Relaxed structures: Nb5Ge

One point defect at a time was put into Nb5Ge: Ge vacancy; Nb vacancy (site 1 of 3); Nb vacancy (site 2 of 3). The perfect cell has 24 atoms. Its lattice was held, and the atoms relaxed.

A neutral Ge vacancy in Nb5Ge (Cmmm), 24-atom cell, relaxed in r2SCAN (doubtful: the result may have an error that comes from the set-up or the analysis):
{"group": "C2/m", "cell": {"a": 8.243, "b": 13.612, "c": 8.243, "beta": 114.95}, "sites": [["Ge", "2a", 0, 0, 0], ["Ge", "4i", 0.2495, 0.5, 0.2518], ["Nb", "4g", 0, 0.344, 0], ["Nb", "4h", 0, 0.1574, 0.5], ["Nb", "4i", 0.1221, 0.5, 0.8615], ["Nb", "4i", 0.138, 0, 0.3777], ["Nb", "8j", 0.1213, 0.3365, 0.3792], ["Nb", "8j", 0.1256, 0.1648, 0.8746], ["Nb", "8j", 0.2447, 0.164, 0.2455]]}

A neutral Ge vacancy in Nb5Ge (Cmmm), 24-atom cell, relaxed in PBEsol (doubtful: the result may have an error that comes from the set-up or the analysis):
{"group": "C2/m", "cell": {"a": 8.143, "b": 13.541, "c": 8.143, "beta": 114.6}, "sites": [["Ge", "2a", 0, 0, 0], ["Ge", "4i", 0.2488, 0, 0.75], ["Nb", "4g", 0, 0.3437, 0], ["Nb", "4h", 0, 0.1579, 0.5], ["Nb", "4i", 0.1209, 0.5, 0.8594], ["Nb", "4i", 0.1393, 0, 0.3788], ["Nb", "8j", 0.1214, 0.3366, 0.3795], ["Nb", "8j", 0.1254, 0.1654, 0.8747], ["Nb", "8j", 0.2448, 0.1648, 0.2457]]}

A neutral Nb vacancy (site 1 of 3) in Nb5Ge (Cmmm), 24-atom cell, relaxed in r2SCAN (doubtful: the result may have an error that comes from the set-up or the analysis):
{"group": "C2/m", "cell": {"a": 8.243, "b": 13.612, "c": 8.243, "beta": 114.95}, "sites": [["Ge", "4i", 0.1209, 0, 0.3711], ["Ge", "4i", 0.1352, 0.5, 0.8774], ["Nb", "2d", 0, 0.5, 0.5], ["Nb", "4g", 0, 0.3345, 0], ["Nb", "4h", 0, 0.1638, 0.5], ["Nb", "4i", 0.2393, 0.5, 0.2521], ["Nb", "8j", 0.1212, 0.3375, 0.3721], ["Nb", "8j", 0.1246, 0.1541, 0.8803], ["Nb", "8j", 0.2479, 0.1662, 0.2511]]}

A neutral Nb vacancy (site 1 of 3) in Nb5Ge (Cmmm), 24-atom cell, relaxed in PBEsol (doubtful: the result may have an error that comes from the set-up or the analysis):
{"group": "C2/m", "cell": {"a": 8.143, "b": 13.541, "c": 8.143, "beta": 114.6}, "sites": [["Ge", "4i", 0.1202, 0, 0.3674], ["Ge", "4i", 0.1373, 0.5, 0.878], ["Nb", "2d", 0, 0.5, 0.5], ["Nb", "4g", 0, 0.3348, 0], ["Nb", "4h", 0, 0.1637, 0.5], ["Nb", "4i", 0.2403, 0.5, 0.2532], ["Nb", "8j", 0.1217, 0.3372, 0.3723], ["Nb", "8j", 0.1239, 0.1548, 0.8802], ["Nb", "8j", 0.2489, 0.1675, 0.2509]]}

A neutral Nb vacancy (site 2 of 3) in Nb5Ge (Cmmm), 24-atom cell, relaxed in r2SCAN (doubtful: the result may have an error that comes from the set-up or the analysis):
23
Lattice="-2.2161 -6.8058 -3.4753 -2.2161 6.8058 -3.4753 4.4323 0 -6.9506" pbc="T T T"
Nb 0 -0.039 -10.426
Nb 2.216 2.265 -10.407
Nb 2.22 -2.261 -10.308
Nb 2.225 -4.599 -8.67
Nb -0.113 -2.195 -8.669
Ge -2.217 -0.017 -8.729
Ge 2.216 0.039 -8.654
Nb -0.009 2.206 -8.707
Nb 2.33 4.611 -8.707
Nb -0.004 4.544 -7.069
Nb 0 -4.541 -6.969
Nb 2.216 -2.239 -6.951
Nb -0.06 0.021 -6.956
Nb -2.216 2.242 -6.951
Nb 2.216 2.28 -6.951
Nb -4.373 0.021 -6.945
Nb -2.208 -4.628 -5.185
Nb -0.134 -2.197 -5.243
Ge -2.215 -0.017 -5.172
Ge 2.216 0.039 -5.247
Nb -0.009 2.178 -5.24
Nb -2.082 4.609 -5.183
Nb 0 -0.046 -3.475

A neutral Nb vacancy (site 2 of 3) in Nb5Ge (Cmmm), 24-atom cell, relaxed in PBEsol (doubtful: the result may have an error that comes from the set-up or the analysis):
23
Lattice="-2.1996 -6.7705 -3.4261 -2.1996 6.7705 -3.4261 4.3992 0 -6.8523" pbc="T T T"
Nb 0 -0.04 -10.278
Nb 2.204 2.269 -10.268
Nb 2.205 -2.258 -10.165
Ge -2.202 -0.031 -8.59
Nb -0.009 2.204 -8.582
Nb 2.312 4.58 -8.587
Nb 2.208 -4.566 -8.548
Nb -0.113 -2.19 -8.544
Ge 2.202 0.043 -8.546
Nb -0.005 4.513 -6.966
Nb -0.005 -4.501 -6.863
Nb 2.2 -2.233 -6.852
Nb -0.038 0.018 -6.861
Nb -2.2 2.233 -6.852
Nb 2.2 2.271 -6.852
Nb -4.361 0.018 -6.844
Nb -0.128 -2.192 -5.172
Ge 2.197 0.043 -5.158
Nb -0.007 2.176 -5.163
Nb -2.192 -4.595 -5.116
Ge -2.197 -0.031 -5.115
Nb -2.071 4.578 -5.107
Nb 0 -0.045 -3.426
